Relaxed structures: InAl7N8

In InAl7N8, one N atom in 16 (site 2 of 8) was replaced by C, O or P. All runs used one cell of 32 atoms, in which the atoms and the lattice relaxed.

InAl7N8 (Pm), relaxed in r2SCAN:
{"group": "Pm", "cell": {"a": 5.479, "b": 3.153, "c": 10.185, "beta": 90.02}, "sites": [["Al", "1a", 0.3295, 0, 0.2544], ["Al", "1a", 0.3295, 0, 0.7455], ["Al", "1a", 0.6644, 0, 0.4999], ["Al", "1b", 0.1658, 0.5, 0.9971], ["Al", "1b", 0.1679, 0.5, 0.5008], ["Al", "1b", 0.8364, 0.5, 0.7406], ["Al", "1b", 0.8373, 0.5, 0.2607], ["In", "1a", 0.6678, 0, 0.0023], ["N", "1a", 0.3086, 0, 0.9331], ["N", "1a", 0.3305, 0, 0.4411], ["N", "1a", 0.6632, 0, 0.6874], ["N", "1a", 0.6674, 0, 0.2123], ["N", "1b", 0.1653, 0.5, 0.1899], ["N", "1b", 0.1692, 0.5, 0.6853], ["N", "1b", 0.8356, 0.5, 0.4462], ["N", "1b", 0.8616, 0.5, 0.9232]]}

InAl7N8 (Pm), relaxed in PBEsol:
{"group": "Pm", "cell": {"a": 5.485, "b": 3.158, "c": 10.191, "beta": 90.0}, "sites": [["Al", "1a", 0.1661, 0, 0.9975], ["Al", "1a", 0.168, 0, 0.5007], ["Al", "1a", 0.836, 0, 0.7403], ["Al", "1a", 0.8377, 0, 0.2604], ["Al", "1b", 0.3294, 0.5, 0.2542], ["Al", "1b", 0.3296, 0.5, 0.7455], ["Al", "1b", 0.6642, 0.5, 0.4997], ["In", "1b", 0.6678, 0.5, 0.0025], ["N", "1a", 0.1654, 0, 0.1899], ["N", "1a", 0.1692, 0, 0.6856], ["N", "1a", 0.8355, 0, 0.4463], ["N", "1a", 0.861, 0, 0.9234], ["N", "1b", 0.309, 0.5, 0.9334], ["N", "1b", 0.3304, 0.5, 0.4411], ["N", "1b", 0.6631, 0.5, 0.6873], ["N", "1b", 0.6675, 0.5, 0.2122]]}

C substituting for N (site 2 of 8) in InAl7N8 (Pm), 1 in 16, spin-polarized, relaxed in r2SCAN:
32
Lattice="0 -6.2917 0 5.504 -3.1458 0.004 0.0075 3.1458 10.2808" pbc="T T T"
Al 4.59 -4.719 0.046
Al 4.603 -7.865 0.113
N 3.798 -6.277 0.732
N 3.798 -3.16 0.732
N 0.79 -4.719 0.828
N 0.768 -1.573 0.781
Al 3.691 -6.284 2.635
Al 3.691 -3.153 2.635
Al 0.913 -4.719 2.676
Al 0.903 -1.573 2.658
N 4.583 -7.865 3.236
N 1.857 -6.294 3.218
N 1.857 -3.144 3.218
N 4.588 -4.719 3.255
Al 4.593 -4.719 5.142
Al 1.845 -3.145 5.119
Al 4.585 -1.573 5.114
Al 1.845 0 5.119
N 3.676 -6.3 5.722
N 0.901 -4.719 5.691
N 3.676 -3.137 5.722
N 0.923 -1.573 5.676
Al 3.652 -3.134 7.615
Al 0.929 -1.573 7.568
Al 3.652 -0.012 7.615
Al 0.888 1.573 7.59
N 1.83 -3.153 8.097
N 1.83 0.007 8.097
N 4.586 -1.573 8.329
C 4.631 -4.719 8.392
In 1.851 -3.14 10.246
In 1.851 -0.006 10.246

C substituting for N (site 2 of 8) in InAl7N8 (Pm), 1 in 16, spin-polarized, relaxed in PBEsol:
32
Lattice="0 -6.3055 0 5.4989 -3.1528 0.001 0.0019 3.1528 10.2884" pbc="T T T"
Al 4.583 -4.729 0.03
Al 4.585 -7.882 0.085
N 3.79 -6.289 0.732
N 3.79 -3.169 0.732
N 0.785 -4.729 0.819
N 0.771 -1.576 0.783
Al 3.683 -6.297 2.637
Al 3.683 -3.161 2.637
Al 0.906 -4.729 2.681
Al 0.899 -1.576 2.67
N 4.574 -7.882 3.232
N 1.849 -6.307 3.22
N 1.849 -3.152 3.22
N 4.577 -4.729 3.257
Al 1.843 -3.152 5.128
Al 4.576 -1.576 5.115
Al 1.843 0 5.128
Al 4.58 -4.729 5.151
N 3.67 -6.318 5.724
N 0.9 -4.729 5.696
N 3.67 -3.14 5.724
N 0.918 -1.576 5.678
Al 3.672 -3.137 7.629
Al 0.912 -1.576 7.571
Al 3.672 -0.015 7.629
Al 0.89 1.576 7.599
N 1.831 -3.156 8.106
N 1.831 0.003 8.106
N 4.59 -1.576 8.339
C 4.601 -4.729 8.384
In 1.845 -3.147 10.245
In 1.845 -0.006 10.245

O substituting for N (site 2 of 8) in InAl7N8 (Pm), 1 in 16, relaxed in r2SCAN:
32
Lattice="0 -6.3121 0 5.4889 -3.1561 0.0012 0.0023 3.1561 10.2831" pbc="T T T"
Al 4.584 -4.734 0.053
Al 4.568 -7.89 0.167
N 3.802 -6.299 0.723
N 3.802 -3.169 0.723
N 0.78 -4.734 0.794
N 0.756 -1.578 0.811
Al 3.68 -6.303 2.635
Al 3.68 -3.165 2.635
Al 0.907 -4.734 2.663
Al 0.899 -1.578 2.668
N 4.563 -7.89 3.237
N 1.851 -6.311 3.224
N 1.851 -3.157 3.224
N 4.563 -4.734 3.26
Al 4.572 -4.734 5.13
Al 1.841 -3.16 5.129
Al 4.573 -1.578 5.117
Al 1.841 0.004 5.129
N 0.9 -4.734 5.682
N 0.904 -1.578 5.682
N 3.68 -6.313 5.752
N 3.68 -3.155 5.752
Al 3.651 -3.118 7.642
Al 0.937 -1.578 7.556
Al 3.651 -0.038 7.642
Al 0.889 1.578 7.576
N 1.813 -3.158 8.068
N 1.813 0.002 8.068
O 4.584 -4.734 8.291
N 4.579 -1.578 8.335
In 1.833 -3.17 10.244
In 1.833 0.014 10.244

O substituting for N (site 2 of 8) in InAl7N8 (Pm), 1 in 16, relaxed in PBEsol:
32
Lattice="0 -6.3266 0 5.4944 -3.1633 -0.0003 -0.0005 3.1633 10.2774" pbc="T T T"
Al 4.587 -4.745 0.042
Al 4.571 -7.908 0.141
N 3.8 -6.314 0.711
N 3.8 -3.175 0.711
N 0.779 -4.745 0.792
N 0.763 -1.582 0.801
Al 3.682 -6.319 2.628
Al 3.682 -3.171 2.628
Al 0.908 -4.745 2.665
Al 0.902 -1.582 2.667
N 4.566 -7.908 3.229
N 1.853 -6.326 3.219
N 4.568 -4.745 3.25
N 1.853 -3.164 3.219
Al 4.575 -4.745 5.128
Al 1.844 -3.166 5.129
Al 4.575 -1.582 5.114
Al 1.844 0.003 5.129
N 3.683 -6.327 5.748
N 0.901 -4.745 5.678
N 3.683 -3.163 5.748
N 0.906 -1.582 5.68
Al 3.656 -3.127 7.643
Al 0.933 -1.582 7.561
Al 3.656 -0.037 7.643
Al 0.886 1.582 7.576
N 1.814 -3.167 8.073
N 1.814 0.004 8.073
O 4.582 -4.745 8.312
N 4.582 -1.582 8.33
In 1.828 -3.172 10.239
In 1.828 0.009 10.239

P substituting for N (site 2 of 8) in InAl7N8 (Pm), 1 in 16, relaxed in r2SCAN:
32
Lattice="0 -6.3981 0 5.5374 -3.199 0.0048 0.0089 3.199 10.3811" pbc="T T T"
Al 4.614 -4.799 0.057
Al 4.624 -7.998 0.453
N 3.804 -6.348 0.811
N 3.804 -3.249 0.811
N 0.789 -1.6 0.76
N 0.861 -4.799 0.876
Al 3.696 -6.361 2.7
Al 0.95 -4.799 2.717
Al 3.696 -3.236 2.7
Al 0.907 -1.6 2.664
N 4.61 -7.998 3.221
N 1.853 -6.405 3.254
N 4.62 -4.799 3.311
N 1.853 -3.192 3.254
Al 1.847 -3.198 5.147
Al 4.618 -1.6 5.113
Al 1.847 -0.001 5.147
Al 4.619 -4.799 5.204
N 3.694 -6.429 5.724
N 0.908 -4.799 5.721
N 3.694 -3.168 5.724
N 0.942 -1.6 5.697
Al 3.641 -3.055 7.622
Al 1.056 -1.6 7.567
Al 3.641 -0.144 7.622
Al 0.9 1.6 7.645
N 1.845 -3.198 8.138
N 1.845 -0.001 8.138
N 4.607 -1.6 8.382
P 4.614 -4.799 8.557
In 1.867 -3.189 10.321
In 1.867 -0.01 10.321

P substituting for N (site 2 of 8) in InAl7N8 (Pm), 1 in 16, relaxed in PBEsol:
32
Lattice="0 -6.4072 0 5.5414 -3.2036 0.0057 0.0107 3.2036 10.3812" pbc="T T T"
Al 4.616 -4.805 0.047
Al 4.626 -8.009 0.467
N 3.804 -6.353 0.809
N 3.804 -3.258 0.809
N 0.793 -1.602 0.755
N 0.872 -4.805 0.871
Al 3.697 -6.366 2.702
Al 0.956 -4.805 2.718
Al 3.697 -3.244 2.702
Al 0.909 -1.602 2.663
N 4.614 -8.009 3.211
N 1.854 -6.416 3.254
N 4.625 -4.805 3.314
N 1.854 -3.195 3.254
Al 1.848 -3.203 5.15
Al 4.623 -1.602 5.109
Al 1.848 -0.001 5.15
Al 4.623 -4.805 5.211
N 3.698 -6.439 5.721
N 0.909 -4.805 5.72
N 3.698 -3.171 5.721
N 0.943 -1.602 5.697
Al 3.646 -3.059 7.622
Al 1.055 -1.602 7.572
Al 3.646 -0.144 7.622
Al 0.899 1.602 7.648
N 1.846 -3.205 8.141
N 1.846 0.001 8.141
N 4.613 -1.602 8.386
P 4.615 -4.805 8.568
In 1.872 -3.195 10.318
In 1.872 -0.008 10.318
